Relaxed structures: TaNb4N5

In TaNb4N5, every N atom was replaced by C or P. Each began in the structure of TaNb4N5, and the atoms and the lattice relaxed within its symmetry.

TaNb4C5 (Amm2), relaxed in r2SCAN (VASP):
{"group": "Amm2", "cell": {"a": 2.865, "b": 3.056, "c": 26.462}, "sites": [["C", "2a", 0, 0, 0.134], ["C", "2a", 0, 0, 0.3334], ["C", "2a", 0, 0, 0.5334], ["C", "2a", 0, 0, 0.7327], ["C", "2a", 0, 0, 0.9333], ["Nb", "2b", 0.5, 0, 0.0667], ["Nb", "2b", 0.5, 0, 0.2665], ["Nb", "2b", 0.5, 0, 0.4667], ["Nb", "2b", 0.5, 0, 0.8665], ["Ta", "2b", 0.5, 0, 0.6667]]}

TaNb4C5 (Amm2), relaxed in PBEsol (VASP):
{"group": "Amm2", "cell": {"a": 2.859, "b": 3.028, "c": 26.194}, "sites": [["C", "2a", 0, 0, 0.1337], ["C", "2a", 0, 0, 0.3334], ["C", "2a", 0, 0, 0.5334], ["C", "2a", 0, 0, 0.7329], ["C", "2a", 0, 0, 0.9333], ["Nb", "2b", 0.5, 0, 0.0666], ["Nb", "2b", 0.5, 0, 0.2666], ["Nb", "2b", 0.5, 0, 0.4667], ["Nb", "2b", 0.5, 0, 0.8666], ["Ta", "2b", 0.5, 0, 0.6667]]}

TaNb4P5 (Amm2), relaxed in PBEsol (VASP):
{"group": "Amm2", "cell": {"a": 3.318, "b": 3.289, "c": 28.512}, "sites": [["Nb", "2b", 0.5, 0, 0.0667], ["Nb", "2b", 0.5, 0, 0.2666], ["Nb", "2b", 0.5, 0, 0.4667], ["Nb", "2b", 0.5, 0, 0.8666], ["P", "2a", 0, 0, 0.1333], ["P", "2a", 0, 0, 0.3333], ["P", "2a", 0, 0, 0.5333], ["P", "2a", 0, 0, 0.7334], ["P", "2a", 0, 0, 0.9333], ["Ta", "2b", 0.5, 0, 0.6668]]}

TaNb4C5 (Amm2), held on the lattice of TaNb4N5, relaxed in r2SCAN (VASP):
{"group": "Amm2", "cell": {"a": 2.879, "b": 2.951, "c": 25.551}, "sites": [["C", "2a", 0, 0, 0.1337], ["C", "2a", 0, 0, 0.3334], ["C", "2a", 0, 0, 0.5333], ["C", "2a", 0, 0, 0.733], ["C", "2a", 0, 0, 0.9333], ["Nb", "2b", 0.5, 0, 0.0666], ["Nb", "2b", 0.5, 0, 0.2666], ["Nb", "2b", 0.5, 0, 0.4667], ["Nb", "2b", 0.5, 0, 0.8667], ["Ta", "2b", 0.5, 0, 0.6667]]}

TaNb4C5 (Amm2), held on the lattice of TaNb4N5, relaxed in PBEsol (VASP):
{"group": "Amm2", "cell": {"a": 2.859, "b": 2.933, "c": 25.393}, "sites": [["C", "2a", 0, 0, 0.1335], ["C", "2a", 0, 0, 0.3334], ["C", "2a", 0, 0, 0.5333], ["C", "2a", 0, 0, 0.7331], ["C", "2a", 0, 0, 0.9334], ["Nb", "2b", 0.5, 0, 0.0665], ["Nb", "2b", 0.5, 0, 0.2667], ["Nb", "2b", 0.5, 0, 0.4666], ["Nb", "2b", 0.5, 0, 0.8667], ["Ta", "2b", 0.5, 0, 0.6667]]}
